Relaxed structures: La5Zn3

In La5Zn3, every La atom was replaced by Y, Ce or Pr. Each began in the structure of La5Zn3, and the atoms and the lattice relaxed within its symmetry.

La5Zn3 (P63/mcm), unstable to distortion according to a learned potential, relaxed in PBEsol (VASP):
{"group": "P6_3/mcm", "cell": {"a": 8.878, "c": 6.627}, "sites": [["La", "4d", "1/3", "2/3", 0], ["La", "6g", 0, 0.2403, 0.25], ["Zn", "6g", 0, 0.4022, 0.75]]}

Ce5Zn3 (P63/mcm), held on the lattice of La5Zn3, spin-polarized, relaxed in PBEsol (VASP):
{"group": "P6_3/mcm", "cell": {"a": 8.878, "c": 6.627}, "sites": [["Ce", "4d", "1/3", "2/3", 0], ["Ce", "6g", 0, 0.2413, 0.25], ["Zn", "6g", 0, 0.4013, 0.75]]}
